Relaxed structures: In6P3AsSb2

A uniaxial stress strained In6P3AsSb2 along [1-100]. Positive strain is tensile. The atoms and the rest of the lattice relaxed, so that the only stress is the imposed one.

In6P3AsSb2 (P3m1), relaxed in SG4 (VASP):
{"group": "P3m1", "cell": {"a": 4.32, "c": 21.284}, "sites": [["As", "1a", 0, 0, 0.9582], ["In", "1a", 0, 0, 0.3398], ["In", "1a", 0, 0, 0.8344], ["In", "1b", "1/3", "2/3", 0.4944], ["In", "1b", "1/3", "2/3", 0.999], ["In", "1c", "2/3", "1/3", 0.1543], ["In", "1c", "2/3", "1/3", 0.68], ["P", "1a", 0, 0, 0.459], ["P", "1b", "1/3", "2/3", 0.1189], ["P", "1c", "2/3", "1/3", 0.799], ["Sb", "1b", "1/3", "2/3", 0.6265], ["Sb", "1c", "2/3", "1/3", 0.2865]]}

In6P3AsSb2 (P3m1), relaxed in r2SCAN+D3(BJ)-ATM+SOC (our DFT code):
{"group": "P3m1", "cell": {"a": 4.33, "c": 21.32}, "sites": [["As", "1a", 0, 0, 0.9583], ["In", "1a", 0, 0, 0.3395], ["In", "1a", 0, 0, 0.8346], ["In", "1b", "1/3", "2/3", 0.4947], ["In", "1b", "1/3", "2/3", 0.9988], ["In", "1c", "2/3", "1/3", 0.1546], ["In", "1c", "2/3", "1/3", 0.6797], ["P", "1a", 0, 0, 0.4588], ["P", "1b", "1/3", "2/3", 0.1187], ["P", "1c", "2/3", "1/3", 0.7989], ["Sb", "1b", "1/3", "2/3", 0.6267], ["Sb", "1c", "2/3", "1/3", 0.2867]]}

In6P3AsSb2 (P3m1), relaxed in HISS (our DFT code):
{"group": "P3m1", "cell": {"a": 4.313, "c": 21.185}, "sites": [["As", "1a", 0, 0, 0.9583], ["In", "1a", 0, 0, 0.3387], ["In", "1a", 0, 0, 0.8343], ["In", "1b", "1/3", "2/3", 0.4953], ["In", "1b", "1/3", "2/3", 0.9989], ["In", "1c", "2/3", "1/3", 0.1558], ["In", "1c", "2/3", "1/3", 0.6783], ["P", "1a", 0, 0, 0.4585], ["P", "1b", "1/3", "2/3", 0.119], ["P", "1c", "2/3", "1/3", 0.7982], ["Sb", "1b", "1/3", "2/3", 0.6271], ["Sb", "1c", "2/3", "1/3", 0.2874]]}

In6P3AsSb2 (P3m1), -0.5% uniaxial strain along [1-100], relaxed in r2SCAN (our DFT code):
{"group": "Cm", "cell": {"a": 7.496, "b": 4.361, "c": 21.422, "beta": 90.15}, "sites": [["As", "2a", 0.1663, 0.5, 0.0418], ["In", "2a", 0.0001, 0, 0.5052], ["In", "2a", 0.0002, 0, 0.0012], ["In", "2a", 0.1667, 0.5, 0.1653], ["In", "2a", 0.1676, 0.5, 0.6605], ["In", "2a", 0.3335, 0, 0.8453], ["In", "2a", 0.3341, 0, 0.3203], ["P", "2a", 0.1663, 0.5, 0.5413], ["P", "2a", 0.3328, 0, 0.2013], ["P", "2a", 0.4997, 0.5, 0.8814], ["Sb", "2a", 0.3331, 0, 0.7132], ["Sb", "2a", 0.4995, 0.5, 0.3732]]}

In6P3AsSb2 (P3m1), -0.5% uniaxial strain along [1-100], relaxed in PBEsol (our DFT code):
{"group": "Cm", "cell": {"a": 7.456, "b": 4.338, "c": 21.317, "beta": 90.15}, "sites": [["As", "2a", 0.1663, 0.5, 0.0418], ["In", "2a", 0.0001, 0, 0.5054], ["In", "2a", 0.0003, 0, 0.001], ["In", "2a", 0.1667, 0.5, 0.1655], ["In", "2a", 0.1677, 0.5, 0.6603], ["In", "2a", 0.3336, 0, 0.8454], ["In", "2a", 0.3341, 0, 0.3203], ["P", "2a", 0.1663, 0.5, 0.5412], ["P", "2a", 0.3327, 0, 0.2012], ["P", "2a", 0.4997, 0.5, 0.8812], ["Sb", "2a", 0.3331, 0, 0.7133], ["Sb", "2a", 0.4994, 0.5, 0.3734]]}

In6P3AsSb2 (P3m1), -0.5% uniaxial strain along [1-100], relaxed in SG4 (VASP):
{"group": "Cm", "cell": {"a": 7.445, "b": 4.332, "c": 21.299, "beta": 90.16}, "sites": [["As", "2a", 0.1662, 0.5, 0.0418], ["In", "2a", 0.0001, 0, 0.5056], ["In", "2a", 0.0002, 0, 0.001], ["In", "2a", 0.1665, 0.5, 0.1656], ["In", "2a", 0.168, 0.5, 0.6601], ["In", "2a", 0.3335, 0, 0.8456], ["In", "2a", 0.3341, 0, 0.32], ["P", "2a", 0.1662, 0.5, 0.5411], ["P", "2a", 0.3326, 0, 0.201], ["P", "2a", 0.4996, 0.5, 0.8812], ["Sb", "2a", 0.3334, 0, 0.7136], ["Sb", "2a", 0.4995, 0.5, 0.3735]]}

In6P3AsSb2 (P3m1), -0.5% uniaxial strain along [1-100], relaxed in r2SCAN+D3(BJ)-ATM+SOC (our DFT code):
{"group": "Cm", "cell": {"a": 7.462, "b": 4.338, "c": 21.34, "beta": 90.14}, "sites": [["As", "2a", 0.1664, 0.5, 0.0418], ["In", "2a", 0.0001, 0, 0.5053], ["In", "2a", 0.0003, 0, 0.0012], ["In", "2a", 0.1667, 0.5, 0.1653], ["In", "2a", 0.1672, 0.5, 0.6604], ["In", "2a", 0.3336, 0, 0.8454], ["In", "2a", 0.3338, 0, 0.3202], ["P", "2a", 0.1663, 0.5, 0.5412], ["P", "2a", 0.3329, 0, 0.2012], ["P", "2a", 0.4998, 0.5, 0.8813], ["Sb", "2a", 0.3332, 0, 0.7134], ["Sb", "2a", 0.4997, 0.5, 0.3733]]}

In6P3AsSb2 (P3m1), -0.5% uniaxial strain along [1-100], relaxed in HISS (our DFT code):
{"group": "Cm", "cell": {"a": 7.435, "b": 4.316, "c": 21.206, "beta": 90.12}, "sites": [["As", "2a", 0.1665, 0.5, 0.0418], ["In", "2a", 0.0002, 0, 0.001], ["In", "2a", 0.1667, 0.5, 0.1656], ["In", "2a", 0.1667, 0.5, 0.6611], ["In", "2a", 0.3334, 0, 0.8442], ["In", "2a", 0.3335, 0, 0.3215], ["In", "2a", 0.4999, 0.5, 0.5047], ["P", "2a", 0.1663, 0.5, 0.5415], ["P", "2a", 0.3331, 0, 0.2018], ["P", "2a", 0.4998, 0.5, 0.8811], ["Sb", "2a", 0.0003, 0, 0.373], ["Sb", "2a", 0.3335, 0, 0.7127]]}

In6P3AsSb2 (P3m1), -1% uniaxial strain along [1-100], relaxed in r2SCAN (our DFT code):
{"group": "Cm", "cell": {"a": 7.458, "b": 4.368, "c": 21.441, "beta": 90.3}, "sites": [["As", "2a", 0.166, 0.5, 0.0418], ["In", "2a", 0.0003, 0, 0.5052], ["In", "2a", 0.0005, 0, 0.0011], ["In", "2a", 0.1668, 0.5, 0.1653], ["In", "2a", 0.1681, 0.5, 0.6604], ["In", "2a", 0.3338, 0, 0.8453], ["In", "2a", 0.3345, 0, 0.3203], ["P", "2a", 0.166, 0.5, 0.5414], ["P", "2a", 0.3324, 0, 0.2013], ["P", "2a", 0.4995, 0.5, 0.8814], ["Sb", "2a", 0.3329, 0, 0.7133], ["Sb", "2a", 0.4992, 0.5, 0.3733]]}

In6P3AsSb2 (P3m1), -1% uniaxial strain along [1-100], relaxed in PBEsol (our DFT code):
{"group": "Cm", "cell": {"a": 7.419, "b": 4.347, "c": 21.336, "beta": 90.29}, "sites": [["As", "2a", 0.166, 0.5, 0.0419], ["In", "2a", 0.0003, 0, 0.5053], ["In", "2a", 0.0006, 0, 0.001], ["In", "2a", 0.1668, 0.5, 0.1654], ["In", "2a", 0.1682, 0.5, 0.6603], ["In", "2a", 0.3339, 0, 0.8453], ["In", "2a", 0.3344, 0, 0.3202], ["P", "2a", 0.1659, 0.5, 0.5413], ["P", "2a", 0.3323, 0, 0.2012], ["P", "2a", 0.4996, 0.5, 0.8812], ["Sb", "2a", 0.333, 0, 0.7134], ["Sb", "2a", 0.4991, 0.5, 0.3735]]}

In6P3AsSb2 (P3m1), -1% uniaxial strain along [1-100], relaxed in SG4 (VASP):
{"group": "Cm", "cell": {"a": 7.408, "b": 4.341, "c": 21.319, "beta": 90.31}, "sites": [["As", "2a", 0.1658, 0.5, 0.0419], ["In", "2a", 0.0002, 0, 0.5055], ["In", "2a", 0.0005, 0, 0.0009], ["In", "2a", 0.1665, 0.5, 0.1655], ["In", "2a", 0.1687, 0.5, 0.66], ["In", "2a", 0.3338, 0, 0.8456], ["In", "2a", 0.3346, 0, 0.3199], ["P", "2a", 0.1658, 0.5, 0.5411], ["P", "2a", 0.332, 0, 0.201], ["P", "2a", 0.4994, 0.5, 0.8812], ["Sb", "2a", 0.3334, 0, 0.7137], ["Sb", "2a", 0.4993, 0.5, 0.3736]]}

In6P3AsSb2 (P3m1), -1% uniaxial strain along [1-100], relaxed in r2SCAN+D3(BJ)-ATM+SOC (our DFT code):
{"group": "Cm", "cell": {"a": 7.425, "b": 4.347, "c": 21.358, "beta": 90.29}, "sites": [["As", "2a", 0.166, 0.5, 0.0419], ["In", "2a", 0.0003, 0, 0.5052], ["In", "2a", 0.0005, 0, 0.0011], ["In", "2a", 0.1668, 0.5, 0.1653], ["In", "2a", 0.1678, 0.5, 0.6603], ["In", "2a", 0.3338, 0, 0.8453], ["In", "2a", 0.3342, 0, 0.3201], ["P", "2a", 0.166, 0.5, 0.5413], ["P", "2a", 0.3325, 0, 0.2012], ["P", "2a", 0.4995, 0.5, 0.8814], ["Sb", "2a", 0.333, 0, 0.7135], ["Sb", "2a", 0.4994, 0.5, 0.3734]]}

In6P3AsSb2 (P3m1), -1% uniaxial strain along [1-100], relaxed in HISS (our DFT code):
{"group": "Cm", "cell": {"a": 7.397, "b": 4.321, "c": 21.225, "beta": 90.25}, "sites": [["As", "2a", 0.1663, 0.5, 0.0419], ["In", "2a", 0.0005, 0, 0.0009], ["In", "2a", 0.1666, 0.5, 0.1656], ["In", "2a", 0.1672, 0.5, 0.6611], ["In", "2a", 0.3336, 0, 0.844], ["In", "2a", 0.3341, 0, 0.3215], ["In", "2a", 0.4996, 0.5, 0.5047], ["P", "2a", 0.1656, 0.5, 0.5415], ["P", "2a", 0.3326, 0, 0.2019], ["P", "2a", 0.4995, 0.5, 0.8811], ["Sb", "2a", 0.0006, 0, 0.3731], ["Sb", "2a", 0.3337, 0, 0.7127]]}

In6P3AsSb2 (P3m1), -1.5% uniaxial strain along [1-100], relaxed in r2SCAN (our DFT code):
{"group": "Cm", "cell": {"a": 7.42, "b": 4.377, "c": 21.46, "beta": 90.44}, "sites": [["As", "2a", 0.1657, 0.5, 0.0419], ["In", "2a", 0.0004, 0, 0.5051], ["In", "2a", 0.0008, 0, 0.0011], ["In", "2a", 0.1669, 0.5, 0.1652], ["In", "2a", 0.1686, 0.5, 0.6603], ["In", "2a", 0.334, 0, 0.8452], ["In", "2a", 0.3349, 0, 0.3202], ["P", "2a", 0.1657, 0.5, 0.5414], ["P", "2a", 0.332, 0, 0.2014], ["P", "2a", 0.4993, 0.5, 0.8815], ["Sb", "2a", 0.3328, 0, 0.7134], ["Sb", "2a", 0.4989, 0.5, 0.3734]]}

In6P3AsSb2 (P3m1), -1.5% uniaxial strain along [1-100], relaxed in PBEsol (our DFT code):
{"group": "Cm", "cell": {"a": 7.382, "b": 4.355, "c": 21.356, "beta": 90.43}, "sites": [["As", "2a", 0.1657, 0.5, 0.0419], ["In", "2a", 0.0005, 0, 0.5053], ["In", "2a", 0.0009, 0, 0.0009], ["In", "2a", 0.1668, 0.5, 0.1654], ["In", "2a", 0.1688, 0.5, 0.6602], ["In", "2a", 0.3342, 0, 0.8453], ["In", "2a", 0.3347, 0, 0.3201], ["P", "2a", 0.1656, 0.5, 0.5413], ["P", "2a", 0.3318, 0, 0.2013], ["P", "2a", 0.4994, 0.5, 0.8813], ["Sb", "2a", 0.3328, 0, 0.7135], ["Sb", "2a", 0.4987, 0.5, 0.3736]]}

In6P3AsSb2 (P3m1), -1.5% uniaxial strain along [1-100], relaxed in SG4 (VASP):
{"group": "Cm", "cell": {"a": 7.37, "b": 4.35, "c": 21.338, "beta": 90.46}, "sites": [["As", "2a", 0.1656, 0.5, 0.042], ["In", "2a", 0.0004, 0, 0.5055], ["In", "2a", 0.0008, 0, 0.0008], ["In", "2a", 0.1666, 0.5, 0.1655], ["In", "2a", 0.1693, 0.5, 0.6599], ["In", "2a", 0.3341, 0, 0.8455], ["In", "2a", 0.3349, 0, 0.3198], ["P", "2a", 0.1654, 0.5, 0.5412], ["P", "2a", 0.3315, 0, 0.2011], ["P", "2a", 0.4992, 0.5, 0.8813], ["Sb", "2a", 0.3333, 0, 0.7137], ["Sb", "2a", 0.4988, 0.5, 0.3737]]}

In6P3AsSb2 (P3m1), -1.5% uniaxial strain along [1-100], relaxed in r2SCAN+D3(BJ)-ATM+SOC (our DFT code):
{"group": "Cm", "cell": {"a": 7.387, "b": 4.355, "c": 21.377, "beta": 90.44}, "sites": [["As", "2a", 0.1657, 0.5, 0.0419], ["In", "2a", 0.0004, 0, 0.5052], ["In", "2a", 0.0008, 0, 0.001], ["In", "2a", 0.1669, 0.5, 0.1652], ["In", "2a", 0.1684, 0.5, 0.6602], ["In", "2a", 0.3341, 0, 0.8453], ["In", "2a", 0.3347, 0, 0.3201], ["P", "2a", 0.1656, 0.5, 0.5413], ["P", "2a", 0.332, 0, 0.2013], ["P", "2a", 0.4993, 0.5, 0.8814], ["Sb", "2a", 0.3329, 0, 0.7136], ["Sb", "2a", 0.4992, 0.5, 0.3735]]}

In6P3AsSb2 (P3m1), -1.5% uniaxial strain along [1-100], relaxed in HISS (our DFT code):
{"group": "Cm", "cell": {"a": 7.36, "b": 4.327, "c": 21.246, "beta": 90.4}, "sites": [["As", "2a", 0.1661, 0.5, 0.0419], ["In", "2a", 0.0008, 0, 0.0008], ["In", "2a", 0.1665, 0.5, 0.1655], ["In", "2a", 0.1677, 0.5, 0.661], ["In", "2a", 0.3337, 0, 0.844], ["In", "2a", 0.3346, 0, 0.3214], ["In", "2a", 0.4994, 0.5, 0.5046], ["P", "2a", 0.1651, 0.5, 0.5416], ["P", "2a", 0.3321, 0, 0.2019], ["P", "2a", 0.4992, 0.5, 0.8812], ["Sb", "2a", 0.0008, 0, 0.3732], ["Sb", "2a", 0.3338, 0, 0.7129]]}

In6P3AsSb2 (P3m1), -1.5% uniaxial strain along [1-100], relaxed in LDA (CP2K):
{"group": "Cm", "cell": {"a": 7.333, "b": 4.326, "c": 21.189, "beta": 90.43}, "sites": [["As", "2a", 0.1657, 0.5, 0.0419], ["In", "2a", 0.0005, 0, 0.5052], ["In", "2a", 0.0009, 0, 0.0009], ["In", "2a", 0.1667, 0.5, 0.1655], ["In", "2a", 0.1689, 0.5, 0.6604], ["In", "2a", 0.3343, 0, 0.845], ["In", "2a", 0.3347, 0, 0.3205], ["P", "2a", 0.1656, 0.5, 0.5413], ["P", "2a", 0.3317, 0, 0.2015], ["P", "2a", 0.4994, 0.5, 0.8811], ["Sb", "2a", 0.333, 0, 0.7133], ["Sb", "2a", 0.4987, 0.5, 0.3735]]}

In6P3AsSb2 (P3m1), -1.5% uniaxial strain along [1-100], other dimensions held, relaxed in r2SCAN (our DFT code):
{"group": "Cm", "cell": {"a": 7.42, "b": 4.349, "c": 21.406, "beta": 90.0}, "sites": [["As", "2a", 0.1658, 0.5, 0.9581], ["In", "2a", 0.0008, 0, 0.999], ["In", "2a", 0.0008, 0, 0.4949], ["In", "2a", 0.1669, 0.5, 0.8348], ["In", "2a", 0.1682, 0.5, 0.3397], ["In", "2a", 0.3342, 0, 0.6799], ["In", "2a", 0.3346, 0, 0.1548], ["P", "2a", 0.1661, 0.5, 0.4586], ["P", "2a", 0.3321, 0, 0.7987], ["P", "2a", 0.4999, 0.5, 0.1186], ["Sb", "2a", 0.3323, 0, 0.2865], ["Sb", "2a", 0.4983, 0.5, 0.6265]]}

In6P3AsSb2 (P3m1), -1.5% uniaxial strain along [1-100], other dimensions held, relaxed in PBEsol (our DFT code):
{"group": "Cm", "cell": {"a": 7.381, "b": 4.327, "c": 21.302, "beta": 90.0}, "sites": [["As", "2a", 0.1658, 0.5, 0.958], ["In", "2a", 0.0009, 0, 0.9991], ["In", "2a", 0.0009, 0, 0.4947], ["In", "2a", 0.1668, 0.5, 0.8346], ["In", "2a", 0.1683, 0.5, 0.3399], ["In", "2a", 0.334, 0, 0.68], ["In", "2a", 0.3348, 0, 0.1547], ["P", "2a", 0, 0, 0.1187], ["P", "2a", 0.1661, 0.5, 0.4587], ["P", "2a", 0.3319, 0, 0.7988], ["Sb", "2a", 0.3324, 0, 0.2863], ["Sb", "2a", 0.498, 0.5, 0.6263]]}

In6P3AsSb2 (P3m1), -1.5% uniaxial strain along [1-100], other dimensions held, relaxed in SG4 (VASP):
{"group": "Cm", "cell": {"a": 7.37, "b": 4.32, "c": 21.284, "beta": 90.0}, "sites": [["As", "2a", 0.1657, 0.5, 0.958], ["In", "2a", 0.0009, 0, 0.9992], ["In", "2a", 0.001, 0, 0.4945], ["In", "2a", 0.1666, 0.5, 0.8345], ["In", "2a", 0.1686, 0.5, 0.3401], ["In", "2a", 0.334, 0, 0.6803], ["In", "2a", 0.3349, 0, 0.1544], ["P", "2a", 0.1661, 0.5, 0.4589], ["P", "2a", 0.3317, 0, 0.799], ["P", "2a", 0.5, 0.5, 0.1187], ["Sb", "2a", 0.3326, 0, 0.2861], ["Sb", "2a", 0.498, 0.5, 0.6262]]}

In6P3AsSb2 (P3m1), -1.5% uniaxial strain along [1-100], other dimensions held, relaxed in r2SCAN+D3(BJ)-ATM+SOC (our DFT code):
{"group": "Cm", "cell": {"a": 7.387, "b": 4.33, "c": 21.32, "beta": 90.0}, "sites": [["As", "2a", 0.1658, 0.5, 0.9581], ["In", "2a", 0.0009, 0, 0.999], ["In", "2a", 0.0009, 0, 0.4948], ["In", "2a", 0.1669, 0.5, 0.8348], ["In", "2a", 0.1679, 0.5, 0.3398], ["In", "2a", 0.334, 0, 0.68], ["In", "2a", 0.3348, 0, 0.1547], ["P", "2a", 0.1661, 0.5, 0.4587], ["P", "2a", 0.3321, 0, 0.7988], ["P", "2a", 0.4999, 0.5, 0.1186], ["Sb", "2a", 0.3323, 0, 0.2863], ["Sb", "2a", 0.4984, 0.5, 0.6264]]}

In6P3AsSb2 (P3m1), -1.5% uniaxial strain along [1-100], other dimensions held, relaxed in HISS (our DFT code):
{"group": "Cm", "cell": {"a": 7.36, "b": 4.314, "c": 21.18, "beta": 90.0}, "sites": [["As", "2a", 0.1659, 0.5, 0.9581], ["In", "2a", 0.0009, 0, 0.9991], ["In", "2a", 0.1665, 0.5, 0.8344], ["In", "2a", 0.168, 0.5, 0.339], ["In", "2a", 0.3341, 0, 0.1559], ["In", "2a", 0.3346, 0, 0.6786], ["In", "2a", 0.4996, 0.5, 0.4953], ["P", "2a", 0.165, 0.5, 0.4585], ["P", "2a", 0.3319, 0, 0.7982], ["P", "2a", 0.4993, 0.5, 0.1189], ["Sb", "2a", 0.0004, 0, 0.6268], ["Sb", "2a", 0.3337, 0, 0.2871]]}
